Relaxed structures: AmO2

Biaxial strain was applied to AmO2 in the (001) plane. Positive strain is tensile. The atoms and the rest of the lattice relaxed, so that the only stress is the imposed one.

AmO2 (Fm-3m), spin-polarized, relaxed in LDA+U (VASP):
{"group": "Fm-3m", "cell": {"a": 5.346}, "sites": [["Am", "4a", 0, 0, 0], ["O", "8c", 0.25, 0.25, 0.25]]}

AmO2 (Fm-3m), spin-polarized, relaxed in HSE06 (our DFT code):
{"group": "Fm-3m", "cell": {"a": 5.375}, "sites": [["Am", "4a", 0, 0, 0], ["O", "8c", 0.25, 0.25, 0.25]]}

AmO2 (Fm-3m), +0.75% biaxial strain in the (001) plane, spin-polarized, relaxed in PBEsol (our DFT code):
{"group": "I4/mmm", "cell": {"a": 3.796, "c": 5.301}, "sites": [["Am", "2a", 0, 0, 0], ["O", "4d", 0, 0.5, 0.25]]}

AmO2 (Fm-3m), +0.75% biaxial strain in the (001) plane, spin-polarized, relaxed in r2SCAN (VASP):
{"group": "I4/mmm", "cell": {"a": 3.828, "c": 5.347}, "sites": [["Am", "2a", 0, 0, 0], ["O", "4d", 0, 0.5, 0.25]]}

AmO2 (Fm-3m), +0.75% biaxial strain in the (001) plane, spin-polarized, relaxed in HSE06 (our DFT code):
{"group": "I4/mmm", "cell": {"a": 3.829, "c": 5.295}, "sites": [["Am", "2a", 0, 0, 0], ["O", "4d", 0, 0.5, 0.25]]}

AmO2 (Fm-3m), +1.5% biaxial strain in the (001) plane, spin-polarized, relaxed in PBEsol (our DFT code):
{"group": "I4/mmm", "cell": {"a": 3.824, "c": 5.275}, "sites": [["Am", "2a", 0, 0, 0], ["O", "4d", 0, 0.5, 0.25]]}

AmO2 (Fm-3m), +1.5% biaxial strain in the (001) plane, spin-polarized, relaxed in r2SCAN (VASP):
{"group": "I4/mmm", "cell": {"a": 3.856, "c": 5.323}, "sites": [["Am", "2a", 0, 0, 0], ["O", "4d", 0, 0.5, 0.25]]}

AmO2 (Fm-3m), +1.5% biaxial strain in the (001) plane, spin-polarized, relaxed in HSE06 (our DFT code):
{"group": "I4/mmm", "cell": {"a": 3.857, "c": 5.273}, "sites": [["Am", "2a", 0, 0, 0], ["O", "4d", 0, 0.5, 0.25]]}

AmO2 (Fm-3m), +2.25% biaxial strain in the (001) plane, spin-polarized, relaxed in PBEsol (our DFT code):
{"group": "I4/mmm", "cell": {"a": 3.852, "c": 5.251}, "sites": [["Am", "2a", 0, 0, 0], ["O", "4d", 0, 0.5, 0.25]]}

AmO2 (Fm-3m), +2.25% biaxial strain in the (001) plane, spin-polarized, relaxed in LDA+U (VASP):
{"group": "I4/mmm", "cell": {"a": 3.865, "c": 5.258}, "sites": [["Am", "2a", 0, 0, 0], ["O", "4d", 0, 0.5, 0.25]]}

AmO2 (Fm-3m), +2.25% biaxial strain in the (001) plane, spin-polarized, relaxed in r2SCAN (VASP):
{"group": "I4/mmm", "cell": {"a": 3.885, "c": 5.299}, "sites": [["Am", "2a", 0, 0, 0], ["O", "4d", 0, 0.5, 0.25]]}

AmO2 (Fm-3m), +2.25% biaxial strain in the (001) plane, spin-polarized, relaxed in HSE06 (our DFT code):
{"group": "I4/mmm", "cell": {"a": 3.886, "c": 5.253}, "sites": [["Am", "2a", 0, 0, 0], ["O", "4d", 0, 0.5, 0.25]]}

AmO2 (Fm-3m), +2.25% biaxial strain in the (001) plane, other dimensions held, spin-polarized, relaxed in PBEsol (our DFT code):
{"group": "I4/mmm", "cell": {"a": 3.852, "c": 5.328}, "sites": [["Am", "2a", 0, 0, 0], ["O", "4d", 0, 0.5, 0.25]]}

AmO2 (Fm-3m), +2.25% biaxial strain in the (001) plane, other dimensions held, spin-polarized, relaxed in r2SCAN (VASP):
{"group": "I4/mmm", "cell": {"a": 3.885, "c": 5.373}, "sites": [["Am", "2a", 0, 0, 0], ["O", "4d", 0, 0.5, 0.25]]}

AmO2 (Fm-3m), +2.25% biaxial strain in the (001) plane, other dimensions held, spin-polarized, relaxed in HSE06 (our DFT code):
{"group": "I4/mmm", "cell": {"a": 3.886, "c": 5.374}, "sites": [["Am", "2a", 0, 0, 0], ["O", "4d", 0, 0.5, 0.25]]}
